Relaxed structures from a DFT study of Si on P's site in AlP (F-43m)

They can include metastable forms, forms that only their symmetry keeps from distorting, and reference structures, such as a clean host or a free molecule. Many lattices were held, and may come from another functional.

A supercell with the defect (32 Al, 31 P and 1 Si atoms, charge -1), relaxed in r2SCAN:
64
Lattice="0 10.945 0 -10.945 0 0 0 0 10.945" pbc="T T T"
Al -5.481 0.001 0
Al -2.727 2.736 0
Al -5.466 5.479 0.003
Al 0.001 5.464 0
Al -8.209 8.218 0
Al -2.742 8.203 0.003
Si -9.577 1.368 1.369
P -4.105 1.368 1.369
P -6.824 4.121 1.361
P -1.386 4.121 1.376
P -9.577 6.84 1.369
P -4.105 6.84 1.369
P -6.824 9.559 1.376
P -1.386 9.559 1.361
Al -2.727 0.001 2.735
Al -5.481 2.736 2.735
Al -0.002 2.74 2.739
Al -8.209 5.464 2.735
Al -2.742 5.479 2.733
Al -5.466 8.203 2.733
Al 0.001 8.218 2.735
Al -8.205 10.943 2.739
P -6.824 1.36 4.122
P -1.386 1.375 4.122
P -9.585 4.121 4.122
P -4.106 4.104 4.105
P -6.841 6.839 4.105
P -1.369 6.841 4.105
P -9.57 9.559 4.122
P -4.104 9.576 4.105
Al -5.466 0.004 5.478
Al 0.001 0.001 5.463
Al -8.209 2.736 5.463
Al -2.742 2.734 5.478
Al -10.941 5.479 5.478
Al -5.474 5.471 5.47
Al -8.211 8.203 5.478
Al -2.734 8.211 5.47
P -9.577 1.368 6.841
P -4.105 1.368 6.841
P -6.841 4.104 6.84
P -1.369 4.104 6.842
P -9.577 6.84 6.841
P -4.105 6.84 6.841
P -6.841 9.576 6.842
P -1.369 9.576 6.84
Al -8.209 0.001 8.217
Al -2.742 0.004 8.202
Al -5.466 2.734 8.203
Al 0.001 2.736 8.217
Al -8.211 5.479 8.203
Al -2.734 5.471 8.21
Al -10.941 8.203 8.203
Al -5.474 8.211 8.21
P -6.824 1.375 9.56
P -1.386 1.36 9.56
P -9.57 4.121 9.56
P -4.104 4.104 9.577
P -6.841 6.841 9.577
P -1.369 6.839 9.577
P -9.585 9.559 9.56
P -4.106 9.576 9.577
Al -8.205 2.74 10.942
Al -0.002 10.943 10.942

A supercell with the defect (108 Al, 107 P and 1 Si atoms, charge -1), relaxed in r2SCAN:
216
Lattice="0 16.4175 0 -16.4175 0 0 0 0 16.4175" pbc="T T T"
Al -10.958 0 0.001
Al -5.468 0.001 0.001
Al -8.213 2.735 0.001
Al -2.723 2.736 0
Al -10.936 5.482 0.005
Al -5.472 5.472 -0.001
Al 0 5.459 0.001
Al -13.682 8.204 0.001
Al -8.205 8.212 -0.001
Al -2.736 8.208 -0.001
Al -10.945 10.945 -0.001
Al -5.476 10.942 -0.001
Al 0.001 10.949 0.001
Al -13.682 13.695 0
Al -8.209 13.682 -0.001
Al -2.745 13.672 0.004
Si -15.05 1.367 1.369
P -9.581 1.368 1.368
P -4.101 1.368 1.368
P -12.293 4.124 1.36
P -6.841 4.104 1.368
P -1.389 4.125 1.377
P -15.05 6.837 1.368
P -9.567 6.851 1.369
P -4.115 6.851 1.368
P -12.314 9.577 1.368
P -6.841 9.577 1.368
P -1.368 9.577 1.368
P -15.049 12.317 1.368
P -9.566 12.302 1.368
P -4.115 12.303 1.369
P -12.292 15.028 1.377
P -6.841 15.05 1.368
P -1.388 15.029 1.359
Al -8.213 0.001 2.735
Al -2.722 0.001 2.735
Al -10.958 2.736 2.736
Al -5.468 2.736 2.735
Al -0.004 2.742 2.74
Al -13.682 5.459 2.736
Al -8.209 5.472 2.737
Al -2.746 5.482 2.732
Al -10.945 8.208 2.737
Al -5.476 8.213 2.737
Al 0.001 8.205 2.735
Al -13.682 10.949 2.735
Al -8.205 10.941 2.737
Al -2.735 10.946 2.737
Al -10.935 13.672 2.732
Al -5.472 13.682 2.737
Al 0.001 13.695 2.735
Al -13.676 16.413 2.74
P -12.292 1.359 4.125
P -6.841 1.368 4.104
P -1.388 1.377 4.124
P -15.058 4.125 4.125
P -9.577 4.103 4.104
P -4.107 4.108 4.108
P -12.314 6.841 4.104
P -6.841 6.842 4.106
P -1.371 6.843 4.108
P -15.049 9.577 4.104
P -9.576 9.576 4.106
P -4.105 9.578 4.106
P -12.31 12.31 4.107
P -6.84 12.312 4.106
P -1.367 12.313 4.103
P -15.04 15.029 4.124
P -9.574 15.046 4.108
P -4.104 15.051 4.103
Al -10.935 0.004 5.482
Al -5.472 -0.001 5.472
Al 0.001 0.001 5.458
Al -13.682 2.736 5.459
Al -8.209 2.737 5.472
Al -2.745 2.732 5.482
Al -16.413 5.482 5.482
Al -10.947 5.471 5.471
Al -5.473 5.473 5.472
Al -13.68 8.208 5.472
Al -8.209 8.208 5.473
Al -2.736 8.21 5.472
Al -10.945 10.944 5.472
Al -5.471 10.946 5.473
Al -0.001 10.946 5.472
Al -13.685 13.672 5.482
Al -8.208 13.681 5.472
Al -2.734 13.684 5.47
P -15.049 1.368 6.837
P -12.314 4.103 6.841
P -6.841 4.106 6.842
P -1.371 4.107 6.843
P -9.577 6.84 6.841
P -4.105 6.842 6.842
P -12.312 9.576 6.842
P -6.841 9.577 6.841
P -1.37 9.578 6.842
P -9.576 12.312 6.842
P -4.104 12.314 6.84
P -12.31 15.046 6.843
P -6.84 15.048 6.842
P -1.367 15.051 6.84
P -9.566 1.369 6.851
P -4.115 1.368 6.851
P -15.049 6.851 6.851
P -15.05 12.303 6.851
Al -13.682 0.001 8.204
Al -8.205 -0.001 8.212
Al -2.735 -0.001 8.208
Al -10.945 2.737 8.208
Al -5.476 2.737 8.212
Al 0.001 2.736 8.204
Al -13.68 5.472 8.208
Al -8.21 5.473 8.208
Al -2.736 5.473 8.209
Al -10.945 8.208 8.208
Al -5.472 8.209 8.209
Al -0.001 8.213 8.212
Al -13.68 10.942 8.212
Al -8.209 10.945 8.209
Al -2.737 10.946 8.208
Al -10.945 13.681 8.209
Al -5.471 13.681 8.208
Al -0.001 13.682 8.208
P -12.314 1.368 9.577
P -6.841 1.368 9.577
P -1.368 1.368 9.577
P -15.05 4.104 9.577
P -9.576 4.106 9.577
P -4.106 4.106 9.577
P -12.312 6.842 9.577
P -6.841 6.841 9.577
P -1.37 6.842 9.577
P -15.049 9.577 9.577
P -9.576 9.577 9.577
P -4.105 9.577 9.577
P -12.312 12.312 9.577
P -6.841 12.313 9.577
P -1.37 12.312 9.576
P -15.049 15.05 9.577
P -9.576 15.048 9.577
P -4.105 15.048 9.576
Al -10.945 -0.001 10.945
Al -5.476 -0.001 10.941
Al 0.001 0.001 10.949
Al -13.682 2.735 10.949
Al -8.205 2.737 10.942
Al -2.736 2.737 10.945
Al -10.945 5.472 10.945
Al -5.472 5.473 10.946
Al -0.001 5.472 10.945
Al -13.681 8.212 10.942
Al -8.209 8.209 10.945
Al -2.737 8.208 10.946
Al -10.945 10.946 10.946
Al -5.472 10.945 10.945
Al -0.001 10.941 10.941
Al -13.68 13.682 10.945
Al -8.209 13.681 10.946
Al -2.736 13.681 10.944
P -15.05 1.368 12.317
P -9.567 1.367 12.303
P -4.115 1.369 12.303
P -12.31 4.107 12.311
P -6.84 4.106 12.312
P -1.368 4.103 12.313
P -9.576 6.841 12.313
P -4.104 6.84 12.314
P -15.05 6.851 12.303
P -12.312 9.577 12.312
P -6.841 9.577 12.313
P -1.37 9.576 12.312
P -15.049 12.302 12.303
P -9.577 12.313 12.313
P -4.105 12.312 12.312
P -12.314 15.05 12.313
P -6.841 15.048 12.312
P -1.371 15.046 12.31
Al -13.682 0 13.694
Al -8.209 -0.001 13.682
Al -2.746 0.004 13.671
Al -10.936 2.732 13.672
Al -5.472 2.737 13.682
Al 0 2.736 13.694
Al -13.686 5.482 13.672
Al -8.208 5.472 13.681
Al -2.734 5.471 13.683
Al -10.945 8.209 13.681
Al -5.472 8.208 13.681
Al -0.001 8.208 13.682
Al -13.68 10.945 13.682
Al -8.21 10.946 13.681
Al -2.736 10.944 13.681
Al -16.413 13.672 13.671
Al -10.947 13.683 13.683
Al -5.473 13.681 13.681
P -12.293 1.376 15.03
P -6.841 1.368 15.05
P -1.389 1.359 15.029
P -15.041 4.124 15.03
P -9.575 4.107 15.047
P -12.31 6.843 15.047
P -6.84 6.842 15.048
P -15.05 9.577 15.05
P -9.576 9.577 15.048
P -4.106 9.576 15.048
P -6.841 12.312 15.048
P -1.371 12.31 15.046
P -15.058 15.028 15.029
P -4.107 15.046 15.046
P -4.105 4.103 15.05
P -1.368 6.841 15.05
P -12.314 12.313 15.05
P -9.577 15.05 15.05
Al -13.678 2.74 16.414
Al -0.004 16.413 16.412

A supercell with the defect (32 Al, 31 P and 1 Si atoms, charge -1), relaxed in HSE06 with r2SCAN's correction to the forces for the k-mesh:
64
Lattice="0 10.9393 0 -10.9393 0 0 0 0 10.9393" pbc="T T T"
Al -5.478 0.001 0
Al -2.725 2.734 0
Al -10.938 5.461 0
Al -5.463 5.476 0.002
Al -8.205 8.214 0
Al -2.74 8.199 0.002
Si -9.572 1.367 1.368
P -4.103 1.367 1.368
P -6.82 4.119 1.36
P -1.385 4.119 1.376
P -9.572 6.837 1.368
P -4.103 6.837 1.368
P -6.821 9.554 1.376
P -1.385 9.554 1.36
Al -2.726 0.001 2.734
Al -5.478 2.734 2.733
Al -0.002 2.738 2.737
Al -8.205 5.461 2.733
Al -2.74 5.476 2.731
Al -10.938 8.214 2.734
Al -5.463 8.199 2.731
Al -8.201 10.937 2.737
P -6.821 1.359 4.12
P -1.385 1.375 4.12
P -9.58 4.119 4.12
P -4.104 4.102 4.103
P -6.837 6.836 4.103
P -1.368 6.837 4.103
P -9.565 9.554 4.12
P -4.102 9.571 4.103
Al -10.938 0.001 5.46
Al -5.463 0.003 5.475
Al -8.205 2.734 5.46
Al -2.74 2.733 5.475
Al -10.936 5.476 5.475
Al -5.471 5.468 5.467
Al -8.207 8.199 5.475
Al -2.732 8.207 5.467
P -9.572 1.367 6.838
P -4.103 1.367 6.838
P -6.837 4.102 6.836
P -1.368 4.102 6.839
P -9.572 6.837 6.838
P -4.103 6.837 6.838
P -6.837 9.571 6.839
P -1.368 9.571 6.837
Al -8.205 0.001 8.213
Al -2.74 0.003 8.198
Al -10.938 2.734 8.213
Al -5.463 2.733 8.198
Al -8.207 5.476 8.198
Al -2.732 5.468 8.206
Al -10.936 8.199 8.198
Al -5.471 8.207 8.206
P -6.82 1.375 9.555
P -1.385 1.359 9.555
P -9.565 4.119 9.555
P -4.102 4.102 9.572
P -6.837 6.838 9.572
P -1.368 6.836 9.572
P -9.58 9.554 9.555
P -4.104 9.571 9.572
Al -8.201 2.738 10.936
Al -0.002 10.937 10.936

A supercell with the defect (32 Al, 31 P and 1 Si atoms, charge -1), relaxed in PBEsol with r2SCAN's correction to the forces for the k-mesh:
64
Lattice="0 10.9427 0 -10.9427 0 0 0 0 10.9427" pbc="T T T"
Al -5.48 0.001 0
Al -2.726 2.735 0
Al -10.942 5.462 0
Al -5.465 5.478 0.002
Al -8.207 8.217 0
Al -2.742 8.201 0.002
Si -9.576 1.367 1.369
P -4.104 1.367 1.368
P -6.823 4.119 1.36
P -1.386 4.12 1.377
P -9.575 6.838 1.368
P -4.104 6.839 1.368
P -6.823 9.557 1.377
P -1.385 9.558 1.359
Al -2.725 0.002 2.734
Al -5.48 2.735 2.734
Al -0.003 2.741 2.739
Al -8.207 5.462 2.734
Al -2.742 5.479 2.733
Al -10.941 8.217 2.734
Al -5.464 8.201 2.733
Al -8.202 10.939 2.739
P -6.823 1.359 4.121
P -1.385 1.376 4.12
P -9.584 4.12 4.121
P -4.105 4.103 4.104
P -6.84 6.838 4.104
P -1.368 6.84 4.104
P -9.566 9.558 4.12
P -4.102 9.575 4.104
Al -10.941 0.002 5.461
Al -5.464 0.003 5.477
Al -8.207 2.735 5.462
Al -2.742 2.733 5.477
Al -10.94 5.479 5.477
Al -5.473 5.47 5.469
Al -8.209 8.201 5.477
Al -2.733 8.21 5.469
P -9.575 1.367 6.84
P -4.104 1.368 6.84
P -6.84 4.103 6.839
P -1.368 4.103 6.841
P -9.575 6.839 6.84
P -4.104 6.839 6.84
P -6.84 9.574 6.841
P -1.368 9.575 6.838
Al -8.207 0.001 8.216
Al -2.742 0.003 8.2
Al -10.942 2.735 8.216
Al -5.465 2.733 8.201
Al -8.209 5.478 8.201
Al -2.734 5.47 8.209
Al -10.94 8.201 8.2
Al -5.473 8.209 8.209
P -6.823 1.376 9.559
P -1.386 1.359 9.558
P -9.567 4.119 9.559
P -4.103 4.103 9.576
P -6.84 6.839 9.575
P -1.368 6.838 9.575
P -9.584 9.557 9.558
P -4.105 9.574 9.575
Al -8.203 2.74 10.939
Al -0.003 10.939 10.938
